Relaxed structures: SnHgS2

In SnHgS2, every Hg atom was replaced by Mg, Zn or Cd. Each began in the structure of SnHgS2, and the atoms and the lattice relaxed within its symmetry.

SnHgS2 (P-6m2), unstable to distortion according to a learned potential, relaxed in LDA (GPAW):
{"group": "P-6m2", "cell": {"a": 4.068, "c": 15.646}, "sites": [["Hg", "2h", "1/3", "2/3", 0.403], ["S", "2g", 0, 0, 0.3702], ["S", "2h", "1/3", "2/3", 0.1966], ["Sn", "2g", 0, 0, 0.1184]]}

SnHgS2 (P-6m2), unstable to distortion according to a learned potential, relaxed in optB88-vdW (CP2K):
{"group": "P-6m2", "cell": {"a": 4.189, "c": 16.555}, "sites": [["Hg", "2h", "1/3", "2/3", 0.404], ["S", "2g", 0, 0, 0.369], ["S", "2h", "1/3", "2/3", 0.1966], ["Sn", "2g", 0, 0, 0.12]]}

SnMgS2 (P-6m2), unstable to distortion according to a learned potential, relaxed in rev-vdW-DF2 (VASP):
{"group": "P-6m2", "cell": {"a": 4.026, "c": 16.678}, "sites": [["Mg", "2h", "1/3", "2/3", 0.365], ["S", "2g", 0, 0, 0.3815], ["S", "2h", "1/3", "2/3", 0.2], ["Sn", "2g", 0, 0, 0.1204]]}

SnMgS2 (P-6m2), unstable to distortion according to a learned potential, relaxed in LDA (GPAW):
{"group": "P-6m2", "cell": {"a": 3.966, "c": 16.114}, "sites": [["Mg", "2h", "1/3", "2/3", 0.3649], ["S", "2g", 0, 0, 0.3837], ["S", "2h", "1/3", "2/3", 0.1995], ["Sn", "2g", 0, 0, 0.1189]]}

SnZnS2 (P-6m2), unstable to distortion according to a learned potential, relaxed in LDA (GPAW):
{"group": "P-6m2", "cell": {"a": 3.743, "c": 16.612}, "sites": [["S", "2g", 0, 0, 0.3897], ["S", "2h", "1/3", "2/3", 0.2092], ["Sn", "2g", 0, 0, 0.1228], ["Zn", "2h", "1/3", "2/3", 0.3653]]}

SnZnS2 (P-6m2), unstable to distortion according to a learned potential, relaxed in optB88-vdW (CP2K):
{"group": "P-6m2", "cell": {"a": 3.884, "c": 17.279}, "sites": [["S", "2g", 0, 0, 0.3905], ["S", "2h", "1/3", "2/3", 0.2077], ["Sn", "2g", 0, 0, 0.124], ["Zn", "2h", "1/3", "2/3", 0.3711]]}

SnCdS2 (P-6m2), unstable to distortion according to a learned potential, relaxed in LDA (GPAW):
{"group": "P-6m2", "cell": {"a": 3.987, "c": 16.497}, "sites": [["Cd", "2h", "1/3", "2/3", 0.3565], ["S", "2g", 0, 0, 0.3943], ["S", "2h", "1/3", "2/3", 0.1917], ["Sn", "2g", 0, 0, 0.1128]]}

SnCdS2 (P-6m2), unstable to distortion according to a learned potential, relaxed in optB88-vdW (CP2K):
{"group": "P-6m2", "cell": {"a": 4.169, "c": 16.971}, "sites": [["Cd", "2h", "1/3", "2/3", 0.364], ["S", "2g", 0, 0, 0.3938], ["S", "2h", "1/3", "2/3", 0.1924], ["Sn", "2g", 0, 0, 0.1161]]}

SnCdS2 (P-6m2), held on the lattice of SnHgS2, relaxed in rev-vdW-DF2 (VASP):
{"group": "P-6m2", "cell": {"a": 4.134, "c": 16.442}, "sites": [["Cd", "2h", "1/3", "2/3", 0.3929], ["S", "2g", 0, 0, 0.3707], ["S", "2h", "1/3", "2/3", 0.1949], ["Sn", "2g", 0, 0, 0.1187]]}

SnCdS2 (P-6m2), held on the lattice of SnHgS2, relaxed in LDA (GPAW):
{"group": "P-6m2", "cell": {"a": 4.068, "c": 15.642}, "sites": [["Cd", "2h", "1/3", "2/3", 0.3636], ["S", "2g", 0, 0, 0.3938], ["S", "2h", "1/3", "2/3", 0.1911], ["Sn", "2g", 0, 0, 0.1126]]}

SnCdS2 (P-6m2), held on the lattice of SnHgS2, relaxed in optB88-vdW (CP2K):
{"group": "P-6m2", "cell": {"a": 4.189, "c": 16.554}, "sites": [["Cd", "2h", "1/3", "2/3", 0.3919], ["S", "2g", 0, 0, 0.371], ["S", "2h", "1/3", "2/3", 0.1969], ["Sn", "2g", 0, 0, 0.1204]]}
